Relaxed structures: BP

Superlattices of BP and BAs were built with (0001) interfaces. Each has n planes of P and then n of As, and n was varied. Each stands free: its atoms and lattice relaxed, so the two kinds of layer share one in-plane lattice. The two pure crystals are given unstrained, in the same structure.

B2AsP (P3m1), 1 + 1 superlattice, relaxed in r2SCAN (VASP):
{"group": "P3m1", "cell": {"a": 3.278, "c": 5.438}, "sites": [["As", "1b", "1/3", "2/3", 0.3751], ["B", "1b", "1/3", "2/3", 0.9902], ["B", "1c", "2/3", "1/3", 0.5104], ["P", "1c", "2/3", "1/3", 0.8728]]}

B2AsP (P3m1), 1 + 1 superlattice, relaxed in PBEsol (VASP):
{"group": "P3m1", "cell": {"a": 3.271, "c": 5.424}, "sites": [["As", "1b", "1/3", "2/3", 0.3748], ["B", "1b", "1/3", "2/3", 0.9899], ["B", "1c", "2/3", "1/3", 0.5107], ["P", "1c", "2/3", "1/3", 0.873]]}

B2AsP (P3m1), 2 + 2 superlattice, relaxed in r2SCAN (VASP):
{"group": "P3m1", "cell": {"a": 3.279, "c": 10.875}, "sites": [["As", "1b", "1/3", "2/3", 0.1841], ["As", "1c", "2/3", "1/3", 0.4413], ["B", "1b", "1/3", "2/3", 0.5089], ["B", "1b", "1/3", "2/3", 0.9913], ["B", "1c", "2/3", "1/3", 0.2504], ["B", "1c", "2/3", "1/3", 0.7499], ["P", "1b", "1/3", "2/3", 0.6898], ["P", "1c", "2/3", "1/3", 0.9327]]}

B2AsP (P3m1), 2 + 2 superlattice, relaxed in PBEsol (VASP):
{"group": "P3m1", "cell": {"a": 3.272, "c": 10.847}, "sites": [["As", "1b", "1/3", "2/3", 0.1838], ["As", "1c", "2/3", "1/3", 0.4413], ["B", "1b", "1/3", "2/3", 0.5092], ["B", "1b", "1/3", "2/3", 0.9911], ["B", "1c", "2/3", "1/3", 0.2504], ["B", "1c", "2/3", "1/3", 0.7499], ["P", "1b", "1/3", "2/3", 0.6901], ["P", "1c", "2/3", "1/3", 0.9327]]}

B2AsP (P3m1), 3 + 3 superlattice, relaxed in r2SCAN (VASP):
{"group": "P3m1", "cell": {"a": 3.279, "c": 16.314}, "sites": [["As", "1b", "1/3", "2/3", 0.1203], ["As", "1b", "1/3", "2/3", 0.4633], ["As", "1c", "2/3", "1/3", 0.2919], ["B", "1b", "1/3", "2/3", 0.3361], ["B", "1b", "1/3", "2/3", 0.669], ["B", "1b", "1/3", "2/3", 0.9918], ["B", "1c", "2/3", "1/3", 0.1645], ["B", "1c", "2/3", "1/3", 0.5084], ["B", "1c", "2/3", "1/3", 0.8308], ["P", "1b", "1/3", "2/3", 0.7907], ["P", "1c", "2/3", "1/3", 0.6289], ["P", "1c", "2/3", "1/3", 0.9527]]}

B2AsP (P3m1), 3 + 3 superlattice, relaxed in PBEsol (VASP):
{"group": "P3m1", "cell": {"a": 3.272, "c": 16.272}, "sites": [["As", "1b", "1/3", "2/3", 0.12], ["As", "1b", "1/3", "2/3", 0.4634], ["As", "1c", "2/3", "1/3", 0.2918], ["B", "1b", "1/3", "2/3", 0.3362], ["B", "1b", "1/3", "2/3", 0.6691], ["B", "1b", "1/3", "2/3", 0.9915], ["B", "1c", "2/3", "1/3", 0.1644], ["B", "1c", "2/3", "1/3", 0.5087], ["B", "1c", "2/3", "1/3", 0.8307], ["P", "1b", "1/3", "2/3", 0.7908], ["P", "1c", "2/3", "1/3", 0.6292], ["P", "1c", "2/3", "1/3", 0.9526]]}

B2AsP (P3m1), 4 + 4 superlattice, relaxed in r2SCAN (VASP):
{"group": "P3m1", "cell": {"a": 3.28, "c": 21.751}, "sites": [["As", "1b", "1/3", "2/3", 0.0884], ["As", "1b", "1/3", "2/3", 0.3458], ["As", "1c", "2/3", "1/3", 0.2171], ["As", "1c", "2/3", "1/3", 0.4743], ["B", "1b", "1/3", "2/3", 0.2502], ["B", "1b", "1/3", "2/3", 0.5081], ["B", "1b", "1/3", "2/3", 0.7499], ["B", "1b", "1/3", "2/3", 0.992], ["B", "1c", "2/3", "1/3", 0.1215], ["B", "1c", "2/3", "1/3", 0.3789], ["B", "1c", "2/3", "1/3", 0.6286], ["B", "1c", "2/3", "1/3", 0.8713], ["P", "1b", "1/3", "2/3", 0.5985], ["P", "1b", "1/3", "2/3", 0.8412], ["P", "1c", "2/3", "1/3", 0.7198], ["P", "1c", "2/3", "1/3", 0.9627]]}

B2AsP (P3m1), 4 + 4 superlattice, relaxed in PBEsol (VASP):
{"group": "P3m1", "cell": {"a": 3.273, "c": 21.696}, "sites": [["As", "1b", "1/3", "2/3", 0.0881], ["As", "1b", "1/3", "2/3", 0.3458], ["As", "1c", "2/3", "1/3", 0.217], ["As", "1c", "2/3", "1/3", 0.4745], ["B", "1b", "1/3", "2/3", 0.2502], ["B", "1b", "1/3", "2/3", 0.5084], ["B", "1b", "1/3", "2/3", 0.7499], ["B", "1b", "1/3", "2/3", 0.9917], ["B", "1c", "2/3", "1/3", 0.1214], ["B", "1c", "2/3", "1/3", 0.379], ["B", "1c", "2/3", "1/3", 0.6287], ["B", "1c", "2/3", "1/3", 0.8711], ["P", "1b", "1/3", "2/3", 0.5988], ["P", "1b", "1/3", "2/3", 0.8412], ["P", "1c", "2/3", "1/3", 0.72], ["P", "1c", "2/3", "1/3", 0.9625]]}
